Crystal record: Cu6BiSn (P-6m2)

Cu6BiSn was derived from Cu6InSn (P-6m2) by replacing In by Bi.

r2SCAN: meta-GGA DFT (our DFT code), gave the structure
HSE06: hybrid DFT (our DFT code), relaxed for itself
PBEsol: plane-wave DFT (our DFT code), relaxed for itself
SevenNet-l3i5: machine-learned potential, relaxed for itself

Computing times, on virtual CPUs of a shared AMD EPYC server
Method | k-points | One run
r2SCAN (our DFT code) | 8×8×8 | 79 s on 1 CPU
r2SCAN (GPAW) | 8×8×8 | not given
PBEsol (our DFT code) | 8×8×8 | 51 s on 1 CPU
LAK (VASP) | 8×8×8 | not given
HSE06 (our DFT code) | 7×7×7 | 51 s on 8 CPUs
HISS (our DFT code) | 7×7×7 | 50 s on 8 CPUs
SevenNet-l3i5 | n/a | under 1 s on 1 CPU
One run is the wall time to compute the 8-atom cell from scratch, at fixed geometry with those k-points, plus any analysis of its bands, orbitals and charges, which differs between methods.

r2SCAN: This metal's shear constants change too much with the k-mesh or smearing to give. HSE06 tends to make a metal's bands too wide and its moments too large, so a GGA is often nearer to measurement. The density of states is a broadened average over interpolated bands, and can be 20% or more from the value at the Fermi level itself.

The crystal is hexagonal, P-6m2 (No. 187), with a = 5.713 Å, c = 4.240 Å. Its sites are Cu 3j (0.1813, 0.3625, 0), 3k (0.0436, 0.5218, 1/2); Bi 1e (2/3, 1/3, 0); Sn 1b (0, 0, 1/2).

At 0 K, PBEsol finds no imaginary vibration at the zone centre, though SevenNet-l3i5 finds a vibration that is very soft or unstable. In r2SCAN it is unstable against its elements.

Property | r2SCAN | HSE06 | PBEsol | SevenNet-l3i5
Formation energy (eV/atom) | 0.132 | 0.024 | 0.089 | 0.095
Volume per atom (Å³) | 14.98 | 15.28 | 14.69 | 15.48
Bulk modulus (GPa) | 102 | 94 | 109 | 87
Density of states at E_F (states/eV per atom) | 0.27 | 0.21 | 0.28 | n/a
Highest phonon at Γ (cm⁻¹) | n/a | 193 | 212 | 210

It has no band gap in r2SCAN. It has none in HSE06 or HISS either.